Relaxed structures: MnFeNiAl

In MnFeNiAl, every Ni atom was replaced by Co, Pt or Au. Each began in the structure of MnFeNiAl, and the atoms and the lattice relaxed within its symmetry.

MnFeNiAl (F-43m), spin-polarized, relaxed in PBEsol:
{"group": "F-43m", "cell": {"a": 5.66}, "sites": [["Al", "4a", 0, 0, 0], ["Fe", "4d", 0.25, 0.25, 0.75], ["Mn", "4b", 0, 0, 0.5], ["Ni", "4c", 0.25, 0.25, 0.25]]}

MnFeCoAl (F-43m), spin-polarized, relaxed in PBEsol:
{"group": "F-43m", "cell": {"a": 5.613}, "sites": [["Al", "4a", 0, 0, 0], ["Co", "4c", 0.25, 0.25, 0.25], ["Fe", "4d", 0.25, 0.25, 0.75], ["Mn", "4b", 0, 0, 0.5]]}

MnFeAuAl (F-43m), held on the lattice of MnFeNiAl, spin-polarized, relaxed in PBEsol:
{"group": "F-43m", "cell": {"a": 5.66}, "sites": [["Al", "4a", 0, 0, 0], ["Au", "4d", 0.25, 0.25, 0.75], ["Fe", "4c", 0.25, 0.25, 0.25], ["Mn", "4b", 0, 0, 0.5]]}
